Relaxed structures: VP

Films of VP were cut with (10-10) or (11-20) faces. Each has the bulk's composition, and bare surfaces. The in-plane lattice was held at the bulk's, and all atoms relaxed.

The (10-10) surface of VP (P63/mmc), 13.4 Å film, relaxed in PBEsol:
20
Lattice="3.0837 0 0 0 6.2517 0 0 0 25.5073" pbc="T T F"
P 0 1.563 6.514
V 1.542 0.073 7.5
V 1.542 3.053 7.5
P 0 4.689 8.236
P 1.542 1.563 9.227
V 0 3.145 10.089
V 0 6.232 10.089
P 1.542 4.689 10.98
P 0 1.563 11.86
V 1.542 0 12.754
V 1.542 3.126 12.754
P 0 4.689 13.648
P 1.542 1.563 14.527
V 0 0.019 15.418
V 0 3.106 15.418
P 1.542 4.689 16.28
P 0 1.563 17.271
V 1.542 3.198 18.008
V 1.542 6.179 18.008
P 0 4.689 18.993

The (11-20) surface of VP (P63/mmc), 12.4 Å film, relaxed in PBEsol:
32
Lattice="6.2517 0 0 0 5.341 0 0 0 23.8321" pbc="T T F"
P 4.689 1.001 6.438
P 1.563 4.341 6.438
V 0 2.671 6.769
V 3.126 2.671 6.769
V 0 0 7.99
V 3.126 0 7.99
P 1.563 1.752 8.091
P 4.689 3.589 8.091
P 4.689 0.875 9.578
V 0 2.671 9.632
V 3.126 2.671 9.632
P 1.563 4.466 9.578
V 0 0 11.118
V 3.126 0 11.118
P 1.563 1.777 11.155
P 4.689 3.564 11.155
P 4.689 0.894 12.677
V 0 2.671 12.714
V 3.126 2.671 12.714
P 1.563 4.448 12.677
V 0 0 14.201
V 3.126 0 14.201
P 1.563 1.796 14.254
P 4.689 3.545 14.254
P 4.689 0.919 15.741
P 1.563 4.422 15.741
V 0 2.67 15.843
V 3.126 2.67 15.843
V 0 0 17.063
V 3.126 0 17.063
P 1.563 1.67 17.394
P 4.689 3.671 17.394
